Crystal record: SrCa3Sn2O8 (Pm)

This crystal was modelled from Ca2SnO4 (Pbam) by replacing 25% of the Ca by Sr in an ordered pattern.

r2SCAN: meta-GGA DFT (our DFT code), gave the structure
G0W0@HSE06: many-body GW (VASP), at the r2SCAN geometry
PBEsol: plane-wave DFT (our DFT code), relaxed for itself

Computing times, on virtual CPUs of a shared AMD EPYC server
Method | k-points | One run
r2SCAN (our DFT code) | 4×3×7 | 93 s on 1 CPU
PBEsol (our DFT code) | 4×3×7 | 56 s on 1 CPU
r2SCAN+D3(BJ)-ATM (our DFT code) | 4×3×7 | 44 s on 1 CPU
HSE06 (our DFT code) | 3×2×5 | 2.2 min on 1 CPU
G0W0@HSE06 (VASP) | 2×1×4 | not given
G0W0+BSE (VASP) | 4×2×7 | not given
One run is the wall time to compute the 14-atom cell from scratch, at fixed geometry with those k-points, plus any analysis of its bands, orbitals and charges, which differs between methods. Semilocal runs correct the energies, forces and stresses of HSE06 (our DFT code) for a coarse k-mesh, and a single run's time leaves them out. The time of a method with +BSE in its name includes its semilocal bands and screening, but not the run whose gap it borrows.

The G0W0@HSE06 gap is rough, as its basis and k-mesh aren't fully converged.

Property | r2SCAN | G0W0@HSE06 | PBEsol
Band gap (eV) | 3.40 | 5.12 | 2.77
Formation energy (eV/atom) | −2.695 | n/a | −2.546
Volume per atom (Å³) | 13.47 | n/a | 13.35
Mean static permittivity | 11.6 | n/a | 12.5

In r2SCAN the gap is nearly direct; the valence edge is mainly O p. evGW0@r2SCAN in the program VASP has no result, as its cycles of GW didn't settle. Excitons were added by the Bethe-Salpeter equation (G0W0+BSE, in VASP), on PBEsol bands moved rigidly to the gap of G0W0@HSE06. The equation's k-mesh and limited bands can put its refractive index 5% off, or 10% near the absorption edge. Too narrow a borrowed gap puts the excitons too low by as much, and an index too high. In G0W0+BSE, the mean refractive index at 589 nm is 1.98.

At 0 K, r2SCAN finds no imaginary vibration at the zone centre. Its r2SCAN energy of mixing from Ca2SnO4 and Sr2SnO4 in the Pbam structure is +7 meV/atom.

The crystal is monoclinic, Pm (No. 6), with a = 5.829 Å, b = 3.289 Å, c = 9.837 Å, β = 90.2°. Its sites are O 1a (0.777, 0, 0.046), 1a (0.225, 0, 0.945), 1a (0.273, 0, 0.463), 1a (0.722, 0, 0.555), 1b (0.865, 1/2, 0.806), 1b (0.147, 1/2, 0.182), 1b (0.365, 1/2, 0.696), 1b (0.614, 1/2, 0.310); Sr 1a (0.930, 0, 0.320); Ca 1a (0.073, 0, 0.686), 1a (0.433, 0, 0.175), 1a (0.573, 0, 0.816); Sn 1b (0.004, 1/2, 0.995), 1b (0.497, 1/2, 0.505).